Relaxed structures: Si3N4

In Si3N4, one N atom in 16 (site 2 of 4) was replaced by C, O or Ge. All runs used one cell of 28 atoms, in which the atoms and the lattice relaxed.

C substituting for N (site 2 of 4) in Si3N4 (P31c), 1 in 16, spin-polarized, relaxed in PBEsol (Quantum ESPRESSO):
{"group": "P3", "cell": {"a": 7.865, "c": 5.57}, "sites": [["C", "1a", 0, 0, 0.9932], ["N", "1a", 0, 0, 0.4908], ["N", "1b", "1/3", "2/3", 0.1395], ["N", "1c", "2/3", "1/3", 0.6303], ["N", "3d", 0.0045, 0.3232, 0.2385], ["N", "3d", 0.0456, 0.6582, 0.4688], ["N", "3d", 0.3232, 0.0072, 0.7337], ["N", "3d", 0.3985, 0.3474, 0.9697], ["Si", "3d", 0.0839, 0.5716, 0.1951], ["Si", "3d", 0.0869, 0.256, 0.4904], ["Si", "3d", 0.2625, 0.0917, 0.9916], ["Si", "3d", 0.5138, 0.4283, 0.6919]]}

O substituting for N (site 2 of 4) in Si3N4 (P31c), 1 in 16, relaxed in PBEsol (Quantum ESPRESSO):
{"group": "P3", "cell": {"a": 7.838, "c": 5.619}, "sites": [["N", "1a", 0, 0, 0.5115], ["N", "1b", "1/3", "2/3", 0.3636], ["N", "1c", "2/3", "1/3", 0.8585], ["N", "3d", 0.0062, 0.3187, 0.2667], ["N", "3d", 0.0483, 0.6513, 0.0306], ["N", "3d", 0.3197, 0.0046, 0.7627], ["N", "3d", 0.3887, 0.3434, 0.5308], ["O", "1a", 0, 0, 0.0116], ["Si", "3d", 0.0838, 0.5687, 0.3071], ["Si", "3d", 0.0926, 0.264, 0.0095], ["Si", "3d", 0.2526, 0.0872, 0.5109], ["Si", "3d", 0.5133, 0.4302, 0.8026]]}

Ge substituting for N (site 2 of 4) in Si3N4 (P31c), 1 in 16, spin-polarized, relaxed in PBEsol (Quantum ESPRESSO):
{"group": "P3", "cell": {"a": 8.075, "c": 5.538}, "sites": [["Ge", "1a", 0, 0, 0.9983], ["N", "1a", 0, 0, 0.4928], ["N", "1b", "1/3", "2/3", 0.1431], ["N", "1c", "2/3", "1/3", 0.6118], ["N", "3d", 0.0047, 0.3366, 0.2488], ["N", "3d", 0.0468, 0.668, 0.468], ["N", "3d", 0.3354, 0.0141, 0.7272], ["N", "3d", 0.4233, 0.3571, 0.9717], ["Si", "3d", 0.0811, 0.2527, 0.4929], ["Si", "3d", 0.0872, 0.5777, 0.1977], ["Si", "3d", 0.3058, 0.1084, 0.9984], ["Si", "3d", 0.5139, 0.4239, 0.6775]]}
